Computed properties of RbZrBr3 (P63/mmc)

The starting structure is that of RbTiBr3 (C2/m), with Ti replaced by Zr.

The geometry is from PBEsol (Quantum ESPRESSO, 60 Ry cutoff) under symmetry constraints. Values from the machine-learned potential PET-OMat-S follow a separate relaxation.

Computing times, on virtual CPUs of a shared server
Method | k-points | One run
PBEsol (Quantum ESPRESSO) | 5×5×6 | 86 s on 6 CPUs
PET-OMat-S | n/a | under 1 s on 1 CPU
One run is the wall time to compute the 10-atom cell from scratch, at fixed geometry with those k-points, plus any analysis of its bands, orbitals and charges, which differs between methods.

A machine-learned potential finds that this structure, once disturbed, distorts and gains at least 8 meV per atom. The density of states is a broadened average over interpolated bands, and can be 20% or more from the value at the Fermi level itself. The formation energy's elemental references include the Br2 molecule. The k-mesh alone can make changes of about 3% in the density of states, so its trend here is hardly resolved.

The crystal is hexagonal (P63/mmc). Its primitive cell in fractional coordinates:
a, b, c = 7.851, 7.851, 5.665 Å; α, β, γ = 90°, 90°, 60°
Br 0.1746 0.6507 0.75
Br 0.3493 0.8254 0.25
Br 0.6507 0.1746 0.75
Br 0.8254 0.3493 0.25
Br 0.1746 0.1746 0.75
Br 0.8254 0.8254 0.25
Rb 0.6667 0.6667 0.75
Rb 0.3333 0.3333 0.25
Zr 0 0 0
Zr 0 0 0.5

Property | PBEsol | PET-OMat-S
Formation energy (eV/atom) | −1.534 | −1.506
Volume per atom (Å³) | 30.24 | 33.31
Bulk modulus (GPa) | n/a | 17
Density of states at E_F (states/eV per atom) | 0.47 | n/a
Highest phonon at Γ (cm⁻¹) | n/a | 199

It has no band gap in PBEsol, and the states at the Fermi level are mainly Zr d.

At 0 K, local-orbital PBEsol in the program SIESTA finds it unstable, with imaginary vibration at the zone centre (down to 27i cm⁻¹).